Crystal record: TiAg4 (I4/m)

The starting structure is a calculated one from the Open Quantum Materials Database.

We optimised the atoms and lattice with plane-wave r2SCAN in our DFT code, keeping the symmetry. We then ran the hybrid HSE06 (our DFT code) on the result. For comparison we relaxed it with PBEsol (our DFT code) and the machine-learned potential SevenNet-l3i5.

Computing times, on virtual CPUs of a shared AMD EPYC server
Method | k-points | One run
r2SCAN (our DFT code) | 10×10×10 | 60 s on 1 CPU
r2SCAN (VASP) | 10×10×10 | not given
PBEsol (our DFT code) | 10×10×10 | 41 s on 1 CPU
r2SCAN+SOC (our DFT code) | 10×10×10 | 67 s on 2 CPUs
OFR2 (VASP) | 10×10×10 | not given
HSE06 (our DFT code) | 10×10×10 | 42 s on 12 CPUs
HSEsol (our DFT code) | 10×10×10 | 36 s on 12 CPUs
SevenNet-l3i5 | n/a | under 1 s on 1 CPU
One run is the wall time to compute the 5-atom cell from scratch, at fixed geometry with those k-points, plus any analysis of its bands, orbitals and charges, which differs between methods.

HSE06 tends to make a metal's bands too wide and its moments too large, so a GGA is often nearer to measurement. The density of states is a broadened average over interpolated bands, and can be 20% or more from the value at the Fermi level itself. A review of the runs doubts the density of states, as the average over energy may be far from the value at the Fermi level itself, and can even change the other way.

data_TiAg4
_symmetry_space_group_name_H-M 'I4/m'
_symmetry_Int_Tables_number 87
_cell_length_a 6.501
_cell_length_b 6.501
_cell_length_c 3.983
_cell_angle_alpha 90
_cell_angle_beta 90
_cell_angle_gamma 90
loop_
_atom_site_label
_atom_site_fract_x
_atom_site_fract_y
_atom_site_fract_z
Ti1 0 0 0
Ag1 0.2036 0.3966 0

At 0 K, PBEsol finds no imaginary vibration at the zone centre. In r2SCAN it is unstable against its elements.

Formation energy (eV/atom): r2SCAN gives 0.063, PBEsol gives 0.001, SevenNet-l3i5 gives 0.046
Volume per atom (Å³): r2SCAN gives 16.83, PBEsol gives 16.34, SevenNet-l3i5 gives 17.63
Bulk modulus (GPa): PBEsol gives 131, SevenNet-l3i5 gives 107
Density of states at E_F (states/eV per atom): r2SCAN gives 0.63, HSE06 gives 0.46, PBEsol gives 0.69
Shear modulus (GPa): PBEsol gives 48, SevenNet-l3i5 gives 31
Debye temperature from elasticity (K): PBEsol gives 291, SevenNet-l3i5 gives 239
Highest phonon at Γ (cm⁻¹): PBEsol gives 216, SevenNet-l3i5 gives 175

It has no band gap in r2SCAN, and the states at the Fermi level are mainly Ti d. It has none in HSE06 or HSEsol either.